Orthorhombic Mn3HgAg2 from first principles

This crystal was modelled from Mn3HgZn2 (Pmmm; itself made from MnZn by substitution) by replacing Zn by Ag.

How was it computed?
We optimised the atoms and lattice with plane-wave PBE in VASP, keeping the symmetry.

Computing times, on virtual CPUs of a shared server
Method | k-points | One run
PBE (VASP) | 10×5×3 | 2 min on 12 CPUs
One run is the wall time to compute the 12-atom cell from scratch, at fixed geometry with those k-points, plus any analysis of its bands, orbitals and charges, which differs between methods.

The density of states is a broadened average over interpolated bands, and can be 20% or more from the value at the Fermi level itself. The formation energy's elemental references include antiferromagnetic fcc Mn. The spins were started parallel, and another order may lie lower.

Where are the atoms?
data_Mn3HgAg2
_symmetry_space_group_name_H-M 'Pmmm'
_symmetry_Int_Tables_number 47
_cell_length_a 3.266
_cell_length_b 6.606
_cell_length_c 9.658
_cell_angle_alpha 90
_cell_angle_beta 90
_cell_angle_gamma 90
loop_
_atom_site_label
_atom_site_fract_x
_atom_site_fract_y
_atom_site_fract_z
Mn1 0 0.2627 0
Mn2 0 0.2546 0.3376
Ag1 0.5 0 0.5
Ag2 0.5 0.5 0.1701
Ag3 0.5 0.5 0.5
Hg1 0.5 0 0.169

What does the calculation predict?
Method | Formation energy (eV/atom) | Spin moment per atom (μB) | Volume per atom (Å³) | Density of states within 0.4 eV of E_F (states/eV per atom)
PBE | 0.305 | 2.06 | 17.37 | 0.67

It has no band gap in PBE, and the states at the Fermi level are mainly Mn d. Local-orbital PBE in the program CP2K disagrees on the formation energy, giving 0.179 eV/atom. The machine-learned potential SevenNet-0 has no result, as it relaxes the parent to another structure.

What is known of its stability?
In PBE it is unstable against its elements.